Computed properties of Cs2BaI4 (C2/m)

The starting structure is a calculated one from the Alexandria database (agm003444503).

Method
The geometry is from r2SCAN (our DFT code, 500 eV cutoff) under symmetry constraints. Values from the hybrid HSE06 (our DFT code) and PBEsol (GPAW) follow a separate relaxation.

Computing times, on virtual CPUs of a shared AMD EPYC server
Method | k-points | One run
r2SCAN (our DFT code) | 5×5×5 | 1.7 min on 1 CPU
r2SCAN (VASP) | 5×5×5 | not given
PBEsol (GPAW) | 5×5×5 | not given
LAK (VASP) | 5×5×5 | not given
TASK (VASP) | 5×5×5 | not given
HSE06 (our DFT code) | 5×5×5 | 39 s on 8 CPUs
HSE12 (our DFT code) | 3×3×3 | 65 s on 2 CPUs
One run is the wall time to compute the 7-atom cell from scratch, at fixed geometry with those k-points, plus any analysis of its bands, orbitals and charges, which differs between methods. Semilocal runs correct the energies, forces and stresses of HSE12 (our DFT code) for a coarse k-mesh, and a single run's time leaves them out.

Spin-orbit coupling is left out of the properties listed below, though the crystal holds I. The formation energy's elemental references include the I2 molecule.

Structure
The crystal is monoclinic (C2/m). Its primitive cell in POSCAR format:
Cs2BaI4
1.0
0 -5.15 0
-7.6849 2.575 -0.0303
-3.0044 2.575 -9.4546
I Cs Ba
4 2 1
Direct
0.9346 0.2248 0.6444
0.0654 0.7752 0.3556
0.6642 0.2649 0.0635
0.3358 0.7351 0.9365
0.6512 0.6316 0.6709
0.3488 0.3684 0.3291
0 0 0

Ba has 6 I at 3.42 to 3.46 Å.

Stability
At 0 K, PBEsol finds no imaginary vibration at the zone centre.

Properties
Property | Method and value
Band gap (eV) | r2SCAN gives 3.87, HSE06 gives 4.47, PBEsol gives 3.18
Formation energy (eV/atom) | r2SCAN gives −2.039, HSE06 gives −1.902, PBEsol gives −1.834
Volume per atom (Å³) | r2SCAN gives 53.39, HSE06 gives 54.88, PBEsol gives 50.31
Bulk modulus (GPa) | PBEsol gives 10
Harmonic-mean electron mass (m_e) | r2SCAN gives 0.655, PBEsol gives 0.610
Harmonic-mean hole mass (m_e) | r2SCAN gives 1.01, PBEsol gives 0.82

In r2SCAN the gap is indirect; the valence edge is mainly I p; the conduction edge is mainly Ba d.